Relaxed structures: FeAl

Biaxial strain was applied to FeAl in the (001) plane. Positive strain is tensile. The atoms and the rest of the lattice relaxed, so that the only stress is the imposed one.

FeAl (Pm-3m), -2% biaxial strain in the (001) plane, spin-polarized, relaxed in PBE (GPAW):
{"group": "P4/mmm", "cell": {"a": 2.825, "c": 2.953}, "sites": [["Al", "1a", 0, 0, 0], ["Fe", "1d", 0.5, 0.5, 0.5]]}

FeAl (Pm-3m), -1% biaxial strain in the (001) plane, spin-polarized, relaxed in PBE (GPAW):
{"group": "P4/mmm", "cell": {"a": 2.854, "c": 2.916}, "sites": [["Al", "1a", 0, 0, 0], ["Fe", "1d", 0.5, 0.5, 0.5]]}

FeAl (Pm-3m), +1% biaxial strain in the (001) plane, spin-polarized, relaxed in PBE (GPAW):
{"group": "P4/mmm", "cell": {"a": 2.912, "c": 2.851}, "sites": [["Al", "1a", 0, 0, 0], ["Fe", "1d", 0.5, 0.5, 0.5]]}

FeAl (Pm-3m), +2% biaxial strain in the (001) plane, spin-polarized, relaxed in PBE (GPAW):
{"group": "P4/mmm", "cell": {"a": 2.94, "c": 2.819}, "sites": [["Al", "1a", 0, 0, 0], ["Fe", "1d", 0.5, 0.5, 0.5]]}

FeAl (Pm-3m), +2% biaxial strain in the (001) plane, other dimensions held, spin-polarized, relaxed in PBE (GPAW):
{"group": "P4/mmm", "cell": {"a": 2.94, "c": 2.883}, "sites": [["Al", "1a", 0, 0, 0], ["Fe", "1d", 0.5, 0.5, 0.5]]}
